Computed properties of Ti2Rh5Si (Pbam)

The starting structure is a calculated one from the Alexandria database (agm005966955).

How was it computed?
Structure relaxed by r2SCAN in our DFT code. Relaxed separately: PBEsol (our DFT code), the machine-learned potential SevenNet-l3i5 and the hybrid HSE06 (our DFT code).

Computing times, on virtual CPUs of a shared AMD EPYC server
Method | k-points | One run
r2SCAN (our DFT code) | 6×3×8 | 66 s on 1 CPU
r2SCAN (VASP) | 6×3×8 | not given
PBEsol (our DFT code) | 6×3×8 | 54 s on 1 CPU
MS-PBEl (VASP) | 6×3×8 | not given
LAK (VASP) | 6×3×8 | not given
HSE06 (our DFT code) | 6×3×8 | 47 s on 8 CPUs
SevenNet-l3i5 | n/a | under 1 s on 1 CPU
One run is the wall time to compute the 16-atom cell from scratch, at fixed geometry with those k-points, plus any analysis of its bands, orbitals and charges, which differs between methods.

HSE06 tends to make a metal's bands too wide and its moments too large, so a GGA is often nearer to measurement. The density of states is a broadened average over interpolated bands, and can be 20% or more from the value at the Fermi level itself.

Where are the atoms?
data_Ti2Rh5Si
_symmetry_space_group_name_H-M 'Pbam'
_symmetry_Int_Tables_number 55
_cell_length_a 5.352
_cell_length_b 10.446
_cell_length_c 3.916
_cell_angle_alpha 90
_cell_angle_beta 90
_cell_angle_gamma 90
loop_
_atom_site_label
_atom_site_fract_x
_atom_site_fract_y
_atom_site_fract_z
Si1 0 0.5 0.5
Ti1 0.1751 0.1404 0
Rh1 0 0 0.5
Rh2 0.1841 0.3952 0
Rh3 0.423 0.2398 0.5

What is known of its stability?
At 0 K, PBEsol finds no imaginary vibration at the zone centre.

What does the calculation predict?
Method | Formation energy (eV/atom) | Bulk modulus (GPa) | Density of states within 0.4 eV of E_F (states/eV per atom) | Shear modulus (GPa)
r2SCAN | −0.946 | n/a | 0.39 | n/a
PBEsol | −0.920 | 251 | 0.40 | 113
SevenNet-l3i5 | −0.864 | 203 | n/a | 55
HSE06 | −1.113 | 256 | 0.29 | 116